Relaxed structures: K2OsCl5Br

Biaxial strain was applied to K2OsCl5Br in the (001) plane. Positive strain is tensile. The atoms and the rest of the lattice relaxed, so that the only stress is the imposed one.

K2OsCl5Br (I4mm), -3% biaxial strain in the (001) plane, spin-polarized, relaxed in PBE (VASP):
{"group": "I4mm", "cell": {"a": 6.89, "c": 10.47}, "sites": [["Br", "2a", 0, 0, 0.2373], ["Cl", "2a", 0, 0, 0.7717], ["Cl", "8c", 0.2402, 0.2402, 0.9985], ["K", "4b", 0, 0.5, 0.2495], ["Os", "2a", 0, 0, 0.9981]]}

K2OsCl5Br (I4mm), -1.5% biaxial strain in the (001) plane, spin-polarized, relaxed in PBE (VASP):
{"group": "I4mm", "cell": {"a": 6.996, "c": 10.32}, "sites": [["Br", "2a", 0, 0, 0.2406], ["Cl", "2a", 0, 0, 0.7689], ["Cl", "8c", 0.237, 0.237, 0.9985], ["K", "4b", 0, 0.5, 0.249], ["Os", "2a", 0, 0, 0.9982]]}

K2OsCl5Br (I4mm), +1.5% biaxial strain in the (001) plane, spin-polarized, relaxed in PBE (VASP):
{"group": "I4mm", "cell": {"a": 7.209, "c": 9.993}, "sites": [["Br", "2a", 0, 0, 0.248], ["Cl", "2a", 0, 0, 0.7625], ["Cl", "8c", 0.2306, 0.2306, 0.9985], ["K", "4b", 0, 0.5, 0.2486], ["Os", "2a", 0, 0, 0.9983]]}

K2OsCl5Br (I4mm), +3% biaxial strain in the (001) plane, spin-polarized, relaxed in PBE (VASP):
{"group": "I4mm", "cell": {"a": 7.316, "c": 9.819}, "sites": [["Br", "2a", 0, 0, 0.252], ["Cl", "2a", 0, 0, 0.7589], ["Cl", "8c", 0.2276, 0.2276, 0.9985], ["K", "4b", 0, 0.5, 0.2484], ["Os", "2a", 0, 0, 0.9984]]}

K2OsCl5Br (I4mm), +3% biaxial strain in the (001) plane, other dimensions held, spin-polarized, relaxed in PBE (VASP):
{"group": "I4mm", "cell": {"a": 7.316, "c": 10.16}, "sites": [["Br", "2a", 0, 0, 0.2443], ["Cl", "2a", 0, 0, 0.7659], ["Cl", "8c", 0.2275, 0.2275, 0.9982], ["K", "4b", 0, 0.5, 0.2494], ["Os", "2a", 0, 0, 0.9981]]}
